Relaxed structures: WSTe

In WSTe, every W atom was replaced by Nb or Ta. Each began in the structure of WSTe, and the atoms and the lattice relaxed within its symmetry.

NbSTe (P-6m2), relaxed in PBE+D3(BJ) (GPAW):
{"group": "P-6m2", "cell": {"a": 3.387, "c": 12.9}, "sites": [["Nb", "1b", 0, 0, 0.5], ["Nb", "1c", "1/3", "2/3", 0], ["S", "2g", 0, 0, 0.1189], ["Te", "2h", "1/3", "2/3", 0.3464]]}
